Computed properties of PtGeS (P213)

PtGeS was built from PtGeTe (P213) by replacing Te by S.

r2SCAN: meta-GGA DFT (our DFT code), gave the structure
G0W0@r2SCAN: many-body GW (VASP), at the r2SCAN geometry
PBEsol: plane-wave DFT (our DFT code), relaxed for itself

Computing times, on virtual CPUs of a shared Intel Xeon server
Method | k-points | One run
r2SCAN (our DFT code) | 4×4×4 | 34 s on 1 CPU
PBEsol (our DFT code) | 4×4×4 | 24 s on 1 CPU
r2SCAN+SOC (our DFT code) | 4×4×4 | 89 s on 1 CPU
HSE06 (VASP) | 2×2×2 | not given
PBEsol0 (our DFT code) | 3×3×3 | 1.8 min on 1 CPU
G0W0@r2SCAN (VASP) | 3×3×3 | not given
evGW@r2SCAN (VASP) | 2×2×2 | not given
One run is the wall time to compute the 12-atom cell from scratch, at fixed geometry with those k-points, plus any analysis of its bands, orbitals and charges, which differs between methods. Semilocal runs correct the energies, forces and stresses of PBEsol0 (our DFT code) for a coarse k-mesh, and a single run's time leaves them out.

The G0W0@r2SCAN k-mesh misses a band edge, which was reached by a step of 0.13 eV along the r2SCAN bands. Spin-orbit coupling is left out of the properties listed below, though the crystal holds Pt. The formation energy's elemental references include the S8 molecule.

Cubic, P213 (No. 198), with a = 5.901 Å
Ge 4a (0.114, 0.886, 0.386)
S 4a (0.386, 0.386, 0.386)
Pt 4a (0.001, 0.001, 0.001)

At 0 K, r2SCAN finds no imaginary vibration at the zone centre.

Property | Method and value
Band gap (eV) | r2SCAN gives 1.21, G0W0@r2SCAN gives 1.66, PBEsol gives 1.02
Formation energy (eV/atom) | r2SCAN gives −0.674, PBEsol gives −0.665
Volume per atom (Å³) | r2SCAN gives 17.12, PBEsol gives 16.78
Mean static permittivity | PBEsol gives 24.1
Bulk modulus (GPa) | PBEsol gives 154
Harmonic-mean electron mass (m_e) | r2SCAN gives 1.586

In r2SCAN the gap is indirect. evGW@r2SCAN tends to overestimate gaps. The self-consistent evGW@r2SCAN in the program VASP gives a band gap of 1.83 eV. Local-orbital optB88-vdW in the program CP2K disagrees on the harmonic-mean electron mass, giving 0.335 m_e. GAM in the program VASP disagrees on the formation energy, giving −0.319 eV/atom.